Lu2ScF9 (R-3)

Lu2ScF9 was derived from LuF3 (R-3c; itself a constructed crystal) by relaxing it anew from a structure of space group P-3m1, then replacing 33.3% of the Lu by Sc in an ordered pattern.

Structure relaxed by r2SCAN in our DFT code. Also run on that structure: the hybrid HSE06 (VASP). Relaxed separately: PBEsol (our DFT code).

Computing times, on virtual CPUs of a shared Intel Xeon server
Method | k-points | One run
r2SCAN (our DFT code) | 5×5×5 | 80 s on 1 CPU
PBEsol (our DFT code) | 5×5×5 | 35 s on 1 CPU
B1WC (VASP) | 3×3×3 | not given
HSE06 (VASP) | 3×3×3 | not given
HSE06+BSE (VASP) | 4×4×4 | not given
One run is the wall time to compute the 12-atom cell from scratch, at fixed geometry with those k-points, plus any analysis of its bands, orbitals and charges, which differs between methods. The time of a method with +BSE in its name includes its semilocal bands and screening, but not the run whose gap it borrows.

The crystal is trigonal (R-3). Its primitive cell in extended XYZ format, in Å:
12
Lattice="-1.9067 -3.3025 4.1887 3.8134 0 4.1887 -1.9067 3.3025 4.1887" pbc="T T T"
F 0 0 2
F 0 0 6.283
F 0 0 10.566
F -1.917 -1.131 4.657
F -0.021 2.226 4.657
F 1.938 -1.095 4.657
F 0.021 -2.226 7.909
F 1.917 1.131 7.909
F -1.938 1.095 7.909
Sc 0 0 0
Lu 0 0 4.16
Lu 0 0 8.406

Lu has 8 F at 2.12 to 2.28 Å; Sc has 8 F at 2.00 to 2.22 Å.

At 0 K, r2SCAN finds no imaginary vibration at the zone centre. Its r2SCAN energy of mixing from LuF3 and ScF3 in the P-3m1 structure is +4 meV/atom.

Property | r2SCAN | HSE06 | PBEsol
Band gap (eV) | 5.97 | 8.50 | 5.57
Formation energy (eV/atom) | −4.274 | n/a | −3.950
Volume per atom (Å³) | 13.19 | n/a | 13.13
Mean static permittivity | 13.3 | n/a | 15.5
Bulk modulus (GPa) | n/a | n/a | 95
Harmonic-mean hole mass (m_e) | 2.81 | n/a | 2.44

In r2SCAN the gap is nearly direct in this ordered cell; the valence edge is mainly Lu f and F p; the conduction edge is mainly Sc d. TASK in the program GPAW has no result, as it didn't converge within the allowed steps. TASK in the program GPAW has no result, as it didn't converge within the allowed steps.